Relaxed structures: SnF2

Biaxial strain was applied to SnF2 in the (110) plane. Positive strain is tensile. The atoms and the rest of the lattice relaxed, so that the only stress is the imposed one.

SnF2 (P41212), -1% biaxial strain in the (110) plane, relaxed in PBE:
{"group": "C222_1", "cell": {"a": 7.402, "b": 7.485, "c": 8.498}, "sites": [["F", "8c", 0.0575, 0.2024, 0.5799], ["F", "8c", 0.1994, 0.4414, 0.3297], ["Sn", "4a", 0.0019, 0.5, 0], ["Sn", "4b", 0, 0.0026, 0.75]]}

SnF2 (P41212), +1% biaxial strain in the (110) plane, relaxed in PBE:
{"group": "C222_1", "cell": {"a": 7.47, "b": 7.551, "c": 8.67}, "sites": [["F", "8c", 0.0612, 0.2934, 0.4158], ["F", "8c", 0.2034, 0.0621, 0.6661], ["Sn", "4a", 0.0054, 0, 0.5], ["Sn", "4b", 0, 0.49, 0.25]]}

SnF2 (P41212), +2% biaxial strain in the (110) plane, relaxed in PBE:
{"group": "C222_1", "cell": {"a": 7.463, "b": 7.626, "c": 8.756}, "sites": [["F", "8c", 0.0629, 0.2894, 0.4132], ["F", "8c", 0.2041, 0.0647, 0.6639], ["Sn", "4a", 0.0069, 0, 0.5], ["Sn", "4b", 0, 0.4839, 0.25]]}

SnF2 (P41212), +2% biaxial strain in the (110) plane, other dimensions held, relaxed in PBE:
{"group": "C222_1", "cell": {"a": 7.477, "b": 7.626, "c": 8.756}, "sites": [["F", "8c", 0.0629, 0.2895, 0.4132], ["F", "8c", 0.2045, 0.0646, 0.6638], ["Sn", "4a", 0.0076, 0, 0.5], ["Sn", "4b", 0, 0.484, 0.25]]}
